Trigonal CoIr3Sb4S4 from first principles

CoIr3Sb4S4 was derived from IrSbTe (P213) by replacing 25% of the Ir by Co in an ordered pattern, then replacing Te by S.

Method
The geometry is from HSE06 (our DFT code, 420 eV cutoff) under symmetry constraints. Values from r2SCAN (our DFT code), BLYP+U (VASP; U = 5 eV on Co d) and the machine-learned potential SevenNet-0 follow a separate relaxation.

Computing times, on virtual CPUs of a shared AMD EPYC server
Method | k-points | One run
HSE06 (our DFT code) | 3×3×3 | 45 s on 2 CPUs
r2SCAN (our DFT code) | 4×4×4 | 41 s on 1 CPU
BLYP+U (VASP) | 4×4×4 | not given
r2SCAN+rVV10 (our DFT code) | 4×4×4 | 30 s on 1 CPU
MS-PBEl (VASP) | 4×4×4 | not given
DD-r2SCANH (VASP) | 3×3×3 | not given
SevenNet-0 | n/a | under 1 s on 1 CPU
One run is the wall time to compute the 12-atom cell from scratch, at fixed geometry with those k-points, plus any analysis of its bands, orbitals and charges, which differs between methods. One run of DD-r2SCANH (VASP) leaves out the run for its permittivity. Semilocal runs correct the energies, forces and stresses of HSE06 (our DFT code) for a coarse k-mesh, and a single run's time leaves them out.

The properties listed below are for a state with no moment on Co. Spin-orbit coupling is left out of the properties listed below, though the crystal holds Ir and Sb. The formation energy's elemental references include the S8 molecule. The HSE06 k-mesh is coarse, which can put its gap about 0.05 eV off.

Properties
Property | HSE06 | r2SCAN | BLYP+U | SevenNet-0
Band gap (eV) | 1.86 | 1.17 | 0.95 | n/a
Formation energy (eV/atom) | −0.588 | −0.531 | n/a | −0.445
Volume per atom (Å³) | 17.89 | 18.18 | 19.92 | 18.42
Bulk modulus (GPa) | n/a | n/a | n/a | 118
Harmonic-mean electron mass (m_e) | n/a | 0.499 | 0.536 | n/a
Harmonic-mean hole mass (m_e) | n/a | 0.49 | 0.50 | n/a

In HSE06 the gap is indirect. PBEsol in our DFT code disagrees on the bulk modulus, giving 152 GPa.

Stability
At 0 K, HSE06 finds no imaginary vibration at the zone centre.

Structure
Trigonal, R3 (No. 146, hexagonal axes), with a = 8.465 Å, c = 10.378 Å
Sb 3a (0, 0, 0.6220), 9b (0.2464, 0.2431, 0.1233)
S 3a (0, 0, 0.3844), 9b (0.4155, 0.0937, 0.2084)
Co 3a (0, 0, 0.9838)
Ir 9b (0.0097, 0.4918, 0.0049)

Co has 3 S at 2.37 and 3 Sb at 2.53 Å.